Computed properties of UPd2Sn3 (P6/mmm)

UPd2Sn3 was derived from UPd2Al3 (P6/mmm) by replacing Al by Sn.

The geometry is from PBEsol (our DFT code, 420 eV cutoff) under symmetry constraints. Single-point runs followed with the hybrid HSE06 (our DFT code).

Computing times, on virtual CPUs of a shared AMD EPYC server
Method | k-points | One run
PBEsol (our DFT code) | 8×8×8 | 2.1 min on 1 CPU
MS0 (VASP) | 8×8×8 | not given
r2SCAN (our DFT code) | 8×8×8 | 1.7 min on 2 CPUs
HSE06 (our DFT code) | 7×7×7 | 3.7 min on 16 CPUs
HISS (our DFT code) | 7×7×7 | 9.3 min on 16 CPUs
One run is the wall time to compute the 6-atom cell from scratch, at fixed geometry with those k-points, plus any analysis of its bands, orbitals and charges, which differs between methods.

A machine-learned potential finds that this structure, once disturbed, distorts and gains at least 143 meV per atom. In compounds of U, Np and Pu the orbital moment opposes the spin and is usually the larger, so a spin moment doesn't compare with a measured moment. Several 5f metals to which DFT gives moments, such as δ-Pu and UAl2, really have no magnetic order. Spin-orbit coupling is strong in a 5f shell, and a method leaves it out unless its name or settings say otherwise. Spin-orbit coupling splits 5f bands by about 1 eV, so the gaps, masses and densities of states of a method without it are rough. PBEsol: Without a Hubbard U, the 5f levels lie too near the Fermi level, and PBEsol's volumes for magnetic 5f compounds are typically 4 to 5% below the measured ones. HSE06: A partly filled 5f shell can settle in one of several states, which need not be the lowest, nor the same in every cell. HSE06 tends to make a metal's bands too wide and its moments too large, so a GGA is often nearer to measurement. The density of states is a broadened average over interpolated bands, and can be 20% or more from the value at the Fermi level itself. Bulk UPd2Sn3 was computed with parallel spins. At its relaxed geometry under PBEsol, the lower of two antiparallel starts ends about 25 meV per magnetic atom lower, so the moment, gap and stability given are not the ground state's.

Hexagonal, P6/mmm (No. 191), with a = 5.918 Å, c = 4.274 Å
Sn 3g (0, 1/2, 1/2)
Pd 2c (1/3, 2/3, 0)
U 1a (0, 0, 0)

Property | PBEsol | HSE06
Formation energy (eV/atom) | −0.091 | n/a
Spin moment per atom (μB) | 0.48 | 0.49
Volume per atom (Å³) | 21.60 | n/a
Density of states at E_F (states/eV per atom) | 1.50 | 0.61

It has no band gap in PBEsol, and the states at the Fermi level are mainly U f. It has none in HSE06 or HISS either. r2SCAN in our DFT code disagrees on the formation energy, giving −0.246 eV/atom.

At 0 K, the machine-learned potential PET-OMat-S finds it unstable, with imaginary vibration at the zone centre (down to 64i cm⁻¹).